CaSn4Se5 (R-3m)

CaSn4Se5 was derived from MgSn4Se5 (R-3m) by replacing Mg by Ca.

How was it computed?
Structure relaxed by r2SCAN in the program VASP. Also run on that structure: the hybrid HSE06 (VASP). Relaxed separately: PBEsol (VASP) and the machine-learned potential PET-OMat-S.

Computing times, on virtual CPUs of a shared Intel Xeon server
Method | k-points | One run
r2SCAN (VASP) | 8×8×8 | 3.4 min on 16 CPUs
PBEsol (VASP) | 8×8×8 | 4.5 min on 2 CPUs
HSE06 (VASP) | 5×5×5 | 88 min on 16 CPUs
PET-OMat-S | n/a | under 1 s on 1 CPU
One run is the wall time to compute the 10-atom cell from scratch, at fixed geometry with those k-points, plus any analysis of its bands, orbitals and charges, which differs between methods.

What does the calculation predict?
Method | Band gap (eV) | Formation energy (eV/atom) | Volume per atom (Å³) | Bulk modulus (GPa)
r2SCAN | 0.13 | −0.767 | 27.35 | n/a
HSE06 | 0.25 | n/a | n/a | n/a
PBEsol | 0.00 | −0.740 | 26.45 | n/a
PET-OMat-S | n/a | −0.738 | 27.80 | 46

The r2SCAN gap is so narrow that the bands may be crossed or inverted.

What is known of its stability?
At 0 K, PET-OMat-S finds no imaginary vibration in a supercell of 40 atoms.

Where are the atoms?
data_CaSn4Se5
_symmetry_space_group_name_H-M 'R-3m'
_symmetry_Int_Tables_number 166
_cell_length_a 4.256
_cell_length_b 4.256
_cell_length_c 52.31
_cell_angle_alpha 90
_cell_angle_beta 90
_cell_angle_gamma 120
loop_
_atom_site_label
_atom_site_fract_x
_atom_site_fract_y
_atom_site_fract_z
Ca1 0 0 0
Se1 0 0 0.5
Se2 0 0 0.1
Se3 0 0 0.301
Sn1 0 0 0.1999
Sn2 0 0 0.4001

Ca has 6 Se at 2.98 Å; Sn has 6 Se at 3.01 to 3.04 Å.